Relaxed structures: Co4Ni4AsP3

Hydrostatic pressure was applied to Co4Ni4AsP3. The atoms and the lattice relaxed at each pressure.

Co4Ni4AsP3 (I4mm), relaxed in WC (GPAW):
{"group": "I4mm", "cell": {"a": 4.915, "c": 11.194}, "sites": [["As", "2a", 0, 0, 0.1206], ["Co", "8c", 0.248, 0.248, 0.7533], ["Ni", "2a", 0, 0, 0.4354], ["Ni", "2a", 0, 0, 0.9227], ["Ni", "4b", 0, 0.5, 0.0659], ["P", "2a", 0, 0, 0.6285], ["P", "4b", 0, 0.5, 0.3739]]}

Co4Ni4AsP3 (I4mm), relaxed in r2SCAN+SOC (our DFT code):
{"group": "I4mm", "cell": {"a": 4.919, "c": 11.173}, "sites": [["As", "2a", 0, 0, 0.1218], ["Co", "8c", 0.2478, 0.2478, 0.7534], ["Ni", "2a", 0, 0, 0.4366], ["Ni", "2a", 0, 0, 0.9237], ["Ni", "4b", 0, 0.5, 0.0646], ["P", "2a", 0, 0, 0.6296], ["P", "4b", 0, 0.5, 0.3727]]}

Co4Ni4AsP3 (I4mm), at 2.5 GPa, relaxed in r2SCAN (our DFT code):
{"group": "I4mm", "cell": {"a": 4.897, "c": 11.14}, "sites": [["As", "2a", 0, 0, 0.1214], ["Co", "8c", 0.2479, 0.2479, 0.7533], ["Ni", "2a", 0, 0, 0.4362], ["Ni", "2a", 0, 0, 0.9235], ["Ni", "4b", 0, 0.5, 0.065], ["P", "2a", 0, 0, 0.6292], ["P", "4b", 0, 0.5, 0.3732]]}

Co4Ni4AsP3 (I4mm), at 2.5 GPa, relaxed in PBEsol (our DFT code):
{"group": "I4mm", "cell": {"a": 4.87, "c": 11.126}, "sites": [["As", "2a", 0, 0, 0.1206], ["Co", "8c", 0.2481, 0.2481, 0.7532], ["Ni", "2a", 0, 0, 0.4351], ["Ni", "2a", 0, 0, 0.9229], ["Ni", "4b", 0, 0.5, 0.0661], ["P", "2a", 0, 0, 0.6283], ["P", "4b", 0, 0.5, 0.374]]}

Co4Ni4AsP3 (I4mm), at 2.5 GPa, relaxed in r2SCAN+SOC (our DFT code):
{"group": "I4mm", "cell": {"a": 4.897, "c": 11.141}, "sites": [["As", "2a", 0, 0, 0.1215], ["Co", "8c", 0.2479, 0.2479, 0.7533], ["Ni", "2a", 0, 0, 0.4363], ["Ni", "2a", 0, 0, 0.9236], ["Ni", "4b", 0, 0.5, 0.0649], ["P", "2a", 0, 0, 0.6292], ["P", "4b", 0, 0.5, 0.3731]]}

Co4Ni4AsP3 (I4mm), at 2.5 GPa, relaxed in HSE06 (our DFT code):
{"group": "I4mm", "cell": {"a": 4.862, "c": 11.127}, "sites": [["As", "2a", 0, 0, 0.1236], ["Co", "8c", 0.2479, 0.2479, 0.7534], ["Ni", "2a", 0, 0, 0.4393], ["Ni", "2a", 0, 0, 0.9267], ["Ni", "4b", 0, 0.5, 0.0616], ["P", "2a", 0, 0, 0.6316], ["P", "4b", 0, 0.5, 0.371]]}

Co4Ni4AsP3 (I4mm), at 5 GPa, relaxed in r2SCAN (our DFT code):
{"group": "I4mm", "cell": {"a": 4.876, "c": 11.11}, "sites": [["As", "2a", 0, 0, 0.1211], ["Co", "8c", 0.2479, 0.2479, 0.7533], ["Ni", "2a", 0, 0, 0.4359], ["Ni", "2a", 0, 0, 0.9233], ["Ni", "4b", 0, 0.5, 0.0653], ["P", "2a", 0, 0, 0.6289], ["P", "4b", 0, 0.5, 0.3735]]}

Co4Ni4AsP3 (I4mm), at 5 GPa, relaxed in PBEsol (our DFT code):
{"group": "I4mm", "cell": {"a": 4.85, "c": 11.098}, "sites": [["As", "2a", 0, 0, 0.1204], ["Co", "8c", 0.2481, 0.2481, 0.7532], ["Ni", "2a", 0, 0, 0.4349], ["Ni", "2a", 0, 0, 0.9228], ["Ni", "4b", 0, 0.5, 0.0663], ["P", "2a", 0, 0, 0.628], ["P", "4b", 0, 0.5, 0.3743]]}

Co4Ni4AsP3 (I4mm), at 5 GPa, relaxed in r2SCAN+SOC (our DFT code):
{"group": "I4mm", "cell": {"a": 4.876, "c": 11.111}, "sites": [["As", "2a", 0, 0, 0.1212], ["Co", "8c", 0.2479, 0.2479, 0.7533], ["Ni", "2a", 0, 0, 0.4359], ["Ni", "2a", 0, 0, 0.9234], ["Ni", "4b", 0, 0.5, 0.0652], ["P", "2a", 0, 0, 0.6289], ["P", "4b", 0, 0.5, 0.3734]]}

Co4Ni4AsP3 (I4mm), at 5 GPa, relaxed in HSE06 (our DFT code):
{"group": "I4mm", "cell": {"a": 4.843, "c": 11.095}, "sites": [["As", "2a", 0, 0, 0.1232], ["Co", "8c", 0.248, 0.248, 0.7534], ["Ni", "2a", 0, 0, 0.439], ["Ni", "2a", 0, 0, 0.9264], ["Ni", "4b", 0, 0.5, 0.0621], ["P", "2a", 0, 0, 0.6312], ["P", "4b", 0, 0.5, 0.3713]]}

Co4Ni4AsP3 (I4mm), at 10 GPa, relaxed in r2SCAN (our DFT code):
{"group": "I4mm", "cell": {"a": 4.837, "c": 11.055}, "sites": [["As", "2a", 0, 0, 0.1206], ["Co", "8c", 0.2481, 0.2481, 0.7532], ["Ni", "2a", 0, 0, 0.4353], ["Ni", "2a", 0, 0, 0.9231], ["Ni", "4b", 0, 0.5, 0.0659], ["P", "2a", 0, 0, 0.6282], ["P", "4b", 0, 0.5, 0.3741]]}

Co4Ni4AsP3 (I4mm), at 10 GPa, relaxed in PBEsol (our DFT code):
{"group": "I4mm", "cell": {"a": 4.813, "c": 11.046}, "sites": [["As", "2a", 0, 0, 0.1199], ["Co", "8c", 0.2482, 0.2482, 0.7531], ["Ni", "2a", 0, 0, 0.4345], ["Ni", "2a", 0, 0, 0.9227], ["Ni", "4b", 0, 0.5, 0.0667], ["P", "2a", 0, 0, 0.6274], ["P", "4b", 0, 0.5, 0.3748]]}

Co4Ni4AsP3 (I4mm), at 10 GPa, relaxed in WC (GPAW):
{"group": "I4mm", "cell": {"a": 4.835, "c": 11.084}, "sites": [["As", "2a", 0, 0, 0.1195], ["Co", "8c", 0.2482, 0.2482, 0.7531], ["Ni", "2a", 0, 0, 0.4345], ["Ni", "2a", 0, 0, 0.9224], ["Ni", "4b", 0, 0.5, 0.0668], ["P", "2a", 0, 0, 0.6272], ["P", "4b", 0, 0.5, 0.3752]]}

Co4Ni4AsP3 (I4mm), at 10 GPa, relaxed in r2SCAN+SOC (our DFT code):
{"group": "I4mm", "cell": {"a": 4.837, "c": 11.056}, "sites": [["As", "2a", 0, 0, 0.1207], ["Co", "8c", 0.248, 0.248, 0.7532], ["Ni", "2a", 0, 0, 0.4354], ["Ni", "2a", 0, 0, 0.9232], ["Ni", "4b", 0, 0.5, 0.0658], ["P", "2a", 0, 0, 0.6283], ["P", "4b", 0, 0.5, 0.374]]}

Co4Ni4AsP3 (I4mm), at 10 GPa, relaxed in HSE06 (our DFT code):
{"group": "I4mm", "cell": {"a": 4.806, "c": 11.042}, "sites": [["As", "2a", 0, 0, 0.1226], ["Co", "8c", 0.2481, 0.2481, 0.7533], ["Ni", "2a", 0, 0, 0.4383], ["Ni", "2a", 0, 0, 0.9261], ["Ni", "4b", 0, 0.5, 0.0627], ["P", "2a", 0, 0, 0.6306], ["P", "4b", 0, 0.5, 0.3719]]}
